Tetragonal CaMn4Ge6 from first principles

The starting structure is a calculated one from the Open Quantum Materials Database.

How was it computed?
PBEsol: plane-wave DFT, gave the structure
HSE06: hybrid DFT, at the PBEsol geometry
MACE-MPA-0: machine-learned potential, relaxed for itself

Computing times, on virtual CPUs of a shared Intel Xeon server
Method | k-points | One run
PBEsol | 7×7×7 | 4 min on 1 CPU
r2SCAN | 7×7×7 | 2 min on 2 CPUs
HSE06 | 7×7×7 | 2.9 min on 16 CPUs
HSEsol | 7×7×7 | 5.1 min on 16 CPUs
MACE-MPA-0 | n/a | under 1 s on 1 CPU
PBEsol+DMFT (w2dynamics) | 8×8×8 | not given
One run is the wall time to compute the 11-atom cell from scratch, at fixed geometry with those k-points, plus any analysis of its bands, orbitals and charges, which differs between methods. DMFT's k-points and times are for primitive cells, which can have fewer atoms, and one run covers its bands and all the iterations of its loop.

The formation energy's elemental references include antiferromagnetic fcc Mn. HSE06 tends to make a metal's bands too wide and its moments too large, so a GGA is often nearer to measurement. The spins were started parallel, and another order may lie lower.

Where are the atoms?
The crystal is tetragonal (I-42m). Its primitive cell in extended XYZ format, in Å:
11
Lattice="-3.1628 3.1628 4.3527 3.1628 -3.1628 4.3527 3.1628 3.1628 -4.3527" pbc="T T T"
Ca 0 0 0
Mn 0.992 0.992 3.679
Mn 0.992 -0.992 5.026
Mn 2.171 2.171 -0.674
Mn -0.992 0.992 5.026
Ge 0 3.163 0
Ge 3.163 0 0
Ge 1.197 1.197 6.161
Ge 1.197 -1.197 2.544
Ge 1.966 1.966 1.808
Ge -1.197 1.197 2.544

What does the calculation predict?
Property | PBEsol | HSE06 | MACE-MPA-0
Formation energy (eV/atom) | −0.191 | n/a | −0.214
Spin moment per atom (μB) | 0.54 | 0.95 | n/a
Volume per atom (Å³) | 15.83 | n/a | 16.22
Bulk modulus (GPa) | 125 | n/a | 93

It has no band gap in PBEsol, and the states at the Fermi level are mainly Mn d. It has none in HSE06 or HSEsol either. Dynamical mean-field theory (PBEsol+DMFT in w2dynamics; U = 6 eV and J = 0.76 eV on Mn d) describes the paramagnet at 600 K. Such results depend on U and J. The paramagnet is a metal whose quasiparticles are damped, so its mass enhancement is rough. It has a mass enhancement of 2.5 and unscreened d moments of up to 1.3 μB.

What is known of its stability?
At 0 K, PBEsol finds no imaginary vibration at the zone centre, though r2SCAN in a DFT program finds it unstable against strain.